Tetragonal GaAl6BSb8 from first principles

This crystal was modelled from GaAl6BN8 (P-42m; itself made from GaAl3N4 by substitution) by replacing N by Sb.

How was it computed?
The geometry is from PBE (VASP, 520 eV cutoff) under symmetry constraints. Values from the machine-learned potential PET-OMAD-S follow a separate relaxation.

Computing times, on virtual CPUs of a shared server
Method | k-points | One run
PBE (VASP) | 5×5×2 | 7.1 min on 1 CPU
PET-OMAD-S | n/a | under 1 s on 1 CPU
One run is the wall time to compute the 16-atom cell from scratch, at fixed geometry with those k-points, plus any analysis of its bands, orbitals and charges, which differs between methods.

Where are the atoms?
The crystal is tetragonal (P-42m). Its primitive cell in POSCAR format:
GaAl6BSb8
1.0
0 -6.1147 0
6.1147 0 0
0 0 12.2267
B Sb Al Ga
1 8 6 1
Direct
0 0 0.5
0.2255 0.7745 0.3894
0.7745 0.2255 0.3894
0.2535 0.2535 0.1297
0.7465 0.7465 0.1297
0.2535 0.7465 0.8703
0.7465 0.2535 0.8703
0.2255 0.2255 0.6106
0.7745 0.7745 0.6106
0.5 0 0.2594
0 0.5 0.2594
0.5 0.5 0
0.5 0 0.7406
0 0.5 0.7406
0.5 0.5 0.5
0 0 0

Al has 4 Sb at 2.66 to 2.73 Å; Ga has 4 Sb at 2.71 Å; B has 4 Sb at 2.37 Å.

What does the calculation predict?
Property | PBE | PET-OMAD-S
Band gap (eV) | 0.19 | n/a
Formation energy (eV/atom) | −0.046 | −0.011
Volume per atom (Å³) | 28.57 | 27.45
Bulk modulus (GPa) | n/a | 55

What is known of its stability?
At 0 K, PET-OMAD-S finds no imaginary vibration in a supercell of 64 atoms.